Sn2SiTe2SeS (Cm)

Sn2SiTe2SeS was derived from Sn2SiSe4 (Cm) by replacing 25% of the Se by S in an ordered pattern, then replacing 66.7% of the Se by Te in an ordered pattern.

Method
Structure relaxed by HSE06 in the program VASP. Relaxed separately: r2SCAN (VASP).

Computing times, on virtual CPUs of a shared Intel Xeon server
Method | k-points | One run
HSE06 (VASP) | 3×3×3 | not given
r2SCAN (VASP) | 5×5×5 | not given
GLLB-SC (GPAW) | 5×5×5 | 87 s on 2 CPUs
HLE17 (VASP) | 5×5×5 | not given
B3LYP (PySCF) | 3×3×3 | not given
RPA@r2SCAN (VASP) | n/a | not given
One run is the wall time to compute the 7-atom cell from scratch, at fixed geometry with those k-points, plus any analysis of its bands, orbitals and charges, which differs between methods. Semilocal runs correct the energies, forces and stresses of HSE06 (VASP) for a coarse k-mesh, and a single run's time leaves them out. The RPA's time for a cell covers about twenty starts of its program, on the primitive cell and several k-meshes, which count as one run.

A machine-learned potential finds that this structure, once disturbed, distorts and gains at least 19 meV per atom. Spin-orbit coupling is left out of the properties listed below, though the crystal holds Te. The formation energy's elemental references include the S8 molecule. The HSE06 k-mesh is coarse, which can put its gap about 0.05 eV off.

Properties
Method | Band gap (eV) | Formation energy (eV/atom) | Volume per atom (Å³) | Harmonic-mean hole mass (m_e)
HSE06 | 1.04 | −0.273 | 35.80 | n/a
r2SCAN | 0.65 | −0.278 | 35.16 | 0.18

In HSE06 the gap is indirect; the valence edge is mainly Te p and Sn s. PBEsol in the program VASP disagrees on the band gap, giving 0.04 eV. The hybrid B3LYP in the program PySCF disagrees on the band gap, giving 1.53 eV.

Stability
At 0 K, the machine-learned potential PET-OMat-S finds a vibration that is very soft or unstable. The RPA's numerical error is about 5 meV per atom in a crystal with a clear gap and 15 in one without, or at times three times that, so it doesn't resolve smaller differences. In RPA@r2SCAN (VASP), at the HSE06 geometry, this crystal's formation energy from the elements is −0.267 eV/atom.

Structure
The crystal is monoclinic (Cm). Its primitive cell in JSON:
{"lattice_angstrom": [[5.3645, -4.104, 0.3488], [5.3645, 4.104, 0.3488], [-3.0393, 0.0, 5.4941]], "species": ["Si", "S", "Se", "Te", "Te", "Sn", "Sn"], "fractional": [[0.3603, 0.3603, 0.447], [0.3871, 0.3871, 0.127], [0.5654, 0.5654, 0.7879], [0.9874, 0.5282, 0.4485], [0.5282, 0.9874, 0.4485], [0.7513, 0.2411, 0.0178], [0.2411, 0.7513, 0.0178]]}